Relaxed structures: WMoS4

A uniaxial stress strained a sheet of WMoS4 along a shortest lattice vector. Positive strain is tensile. The atoms and the rest of the lattice relaxed, so that the only stress is the imposed one.

A sheet of WMoS4, -2% uniaxial strain along a shortest lattice vector, relaxed in PBEsol (VASP):
6
Lattice="0 -5.4688 0 3.0808 0 0 0 0 16.178" pbc="T T F"
S 1.54 -4.562 6.517
S 0 -1.825 6.518
W 0 -3.636 8.089
Mo 1.54 -0.911 8.089
S 1.54 -4.562 9.661
S 0 -1.825 9.66

A sheet of WMoS4, -1% uniaxial strain along a shortest lattice vector, relaxed in PBEsol (VASP):
6
Lattice="0 -5.4577 0 3.1122 0 0 0 0 16.178" pbc="T T F"
S 1.556 -4.551 6.522
S 0 -1.821 6.522
W 0 -3.632 8.089
Mo 1.556 -0.912 8.089
S 1.556 -4.551 9.656
S 0 -1.821 9.656

A sheet of WMoS4, +1% uniaxial strain along a shortest lattice vector, relaxed in PBEsol (VASP):
6
Lattice="0 -5.4336 0 3.1751 0 0 0 0 16.178" pbc="T T F"
S 1.588 -4.528 6.53
S 0 -1.81 6.531
W 0 -3.621 8.089
Mo 1.588 -0.913 8.089
S 1.588 -4.528 9.648
S 0 -1.81 9.647

A sheet of WMoS4, +2% uniaxial strain along a shortest lattice vector, relaxed in PBEsol (VASP):
6
Lattice="0 -5.4211 0 3.2065 0 0 0 0 16.178" pbc="T T F"
S 1.603 -4.516 6.535
S 0 -1.805 6.535
W 0 -3.616 8.089
Mo 1.603 -0.913 8.089
S 1.603 -4.516 9.643
S 0 -1.805 9.643

A sheet of WMoS4, +2% uniaxial strain along a shortest lattice vector, other dimensions held, relaxed in PBEsol (VASP):
6
Lattice="0 -5.4455 0 3.2065 0 0 0 0 16.178" pbc="T T F"
S 1.603 -4.536 6.537
S 0 -1.814 6.538
W 0 -3.631 8.089
Mo 1.603 -0.917 8.089
S 1.603 -4.536 9.641
S 0 -1.814 9.64
